Orthorhombic Ti3SiB from first principles

Ti3SiB was built from Ti3SiC (Cmcm) by replacing C by B. Relaxed with PBEsol (GPAW) in place of PBEsol (our DFT code), this cell has proportions that differ by 5%, so its geometry is uncertain.

Our DFT code relaxed the cell in r2SCAN, with our DFT code's soft PAW datasets, plane waves to 500 eV, Gaussian smearing of 0.1 eV. That geometry also served for optB88-vdW (VASP). A copy was also relaxed with PBEsol (our DFT code) and the machine-learned potential SevenNet-l3i5.

Computing times, on virtual CPUs of a shared AMD EPYC server
Method | k-points | One run
r2SCAN (our DFT code) | 12×12×4 | 1.7 min on 1 CPU
PBEsol (our DFT code) | 12×12×4 | 54 s on 1 CPU
optB88-vdW (VASP) | 12×12×4 | not given
r2SCAN+SOC (our DFT code) | 12×12×4 | 2.2 min on 2 CPUs
SevenNet-l3i5 | n/a | under 1 s on 1 CPU
One run is the wall time to compute the 10-atom cell from scratch, at fixed geometry with those k-points, plus any analysis of its bands, orbitals and charges, which differs between methods.

The density of states is a broadened average over interpolated bands, and can be 20% or more from the value at the Fermi level itself.

Property | r2SCAN | PBEsol | SevenNet-l3i5 | optB88-vdW
Formation energy (eV/atom) | −0.637 | −0.633 | −0.649 | n/a
Volume per atom (Å³) | 14.17 | 13.83 | 14.25 | n/a
Bulk modulus (GPa) | 151 | 144 | 134 | n/a
Density of states at E_F (states/eV per atom) | 0.64 | 0.72 | n/a | 0.75
Shear modulus (GPa) | 70 | 49 | 59 | n/a
Debye temperature from elasticity (K) | 557 | 465 | 510 | n/a
Highest phonon at Γ (cm⁻¹) | n/a | 633 | 633 | n/a

It has no band gap in r2SCAN, and the states at the Fermi level are mainly Ti d.

At 0 K, PBEsol finds no imaginary vibration at the zone centre.

{"space_group": "Cmcm (No. 63)", "abc_angstrom": [3.346, 10.048, 8.426], "angles": [90, 90, 90], "sites": [["B", "4a", 0, 0, 0], ["Si", "4c", 0, 0.2407, 0.25], ["Ti", "4c", 0, 0.0542, 0.75], ["Ti", "8f", 0, 0.6383, 0.0457]]}